Monoclinic Li3MnFe2O6 from first principles

The starting structure is Materials Project mp-757072.

Method
VASP relaxed the atoms and the lattice in PBE+U, with PBE PAW potentials (Li_sv, O, Mn_pv, Fe_pv), a 520 eV cutoff, Gaussian smearing of 0.05 eV, U = 3.9 eV on Mn d, U = 5.3 eV on Fe d and 8×4×2 k-points along the computed cell's own vectors. r2SCAN was run once at that geometry, with no U, from the same starting spins. The spins are collinear and spin–orbit coupling is left out, so no moment has an orbital part. An atom's moment is the part within a sphere round it, so the atoms' moments needn't add up to the cell's. In a test, such moments on V to Ni lay typically 0.2 to 0.4 μB from measured ordered moments. In a test, a search of spin orders like the one below ended with antiparallel spins for three in four known antiferromagnets, and with parallel ones for seven in eight ferromagnets.

Computing times, on virtual CPUs of a shared server
Method | k-points | Work | Runs | Total CPU time
PBE+U (VASP) | 8×4×2 | 1 cell of 24 atoms, relaxed | 8 | 9.1 h
r2SCAN (VASP) | 8×4×2 | 1 cell of 24 atoms, fixed geometry | 1 | 72 min
A total includes any relaxation, mostly from another method's geometry, and further runs for band edges, spin states, other properties or references, whose cells and meshes can differ.

A machine-learned potential finds that the relaxed structure, once disturbed, distorts and gains about 11 meV per atom or more. The PBE+U formation energy is against the pure elements, each relaxed by the same method but with no U on Mn or Fe. It includes the fitted corrections of Wang et al. (2021) that the Materials Project uses: −0.687 eV for each O, −1.668 eV for each Mn and −2.256 eV for each Fe. In a test on known compounds, such values lay typically 0.05 eV per atom from measured enthalpies, and over 0.18 in one case of ten. It doesn't show whether the crystal is stable against other compounds.

Structure
The crystal is monoclinic (C2/m). Its 24-atom cell in JSON:
{"lattice_angstrom": [[0.0, 3.0192, 0.0], [-1.4594, 0.0, 5.845], [11.3485, 0.0, 5.8622]], "species": ["Li", "Li", "Li", "Li", "Li", "Li", "O", "O", "O", "O", "O", "O", "O", "O", "O", "O", "O", "O", "Mn", "Mn", "Fe", "Fe", "Fe", "Fe"], "fractional": [[0.0, 0.0, 0.0], [0.0, 0.3357, 0.3378], [0.5, 0.1643, 0.1622], [0.5, 0.5, 0.5], [0.5, 0.8357, 0.8378], [0.0, 0.6643, 0.6622], [0.5, 0.0623, 0.3434], [0.0, 0.9018, 0.1727], [0.0, 0.4377, 0.1566], [0.5, 0.7416, 0.0037], [0.0, 0.7584, 0.4963], [0.5, 0.5982, 0.3273], [0.0, 0.5623, 0.8434], [0.5, 0.4018, 0.6727], [0.5, 0.9377, 0.6566], [0.0, 0.2416, 0.5037], [0.5, 0.2584, 0.9963], [0.0, 0.0982, 0.8273], [0.0, 0.5, 0.0], [0.5, 0.0, 0.5], [0.0, 0.826, 0.3368], [0.5, 0.674, 0.1632], [0.5, 0.326, 0.8368], [0.0, 0.174, 0.6632]]}

Spin moments in μB, in the same order of atoms:
PBE+U: 0.00 0.00 0.00 0.00 0.00 0.00 0.20 −0.09 −0.20 −0.08 0.08 0.09 −0.20 0.09 0.20 0.08 −0.08 −0.09 3.86 −3.86 4.26 −4.26 −4.26 4.26
r2SCAN: 0.00 0.00 0.00 0.00 0.00 0.00 0.21 −0.12 −0.21 −0.09 0.09 0.12 −0.21 0.12 0.21 0.09 −0.09 −0.12 3.68 −3.68 4.07 −4.07 −4.07 4.07

Results
Property | Method and value
Net spin moment of the 24-atom cell | PBE+U gives 0.00 μB, r2SCAN gives 0.00 μB
Formation energy | PBE+U gives −2.016 eV/atom
Volume | PBE+U gives 9.42 Å³ per atom

In PBE+U the state given has antiparallel spins that cancel, and a gap at the computed k-points. Its spins started with sizes of 5 μB on Mn and 5 μB on Fe. The cell was doubled to hold this order. The crystal was first relaxed from a start with parallel spins, and two other patterns of signs were then tried at that geometry. The lower lay 36 meV per atom of Fe or Mn below the first state, so it was relaxed in its turn and is the one given. The first had parallel spins, with a net moment of 28.00 μB for this cell. An order that wasn't tried may lie lower. The relaxation kept the symmetry of the atoms and their starting spins. Any distortions of under 0.02 Å were then averaged out.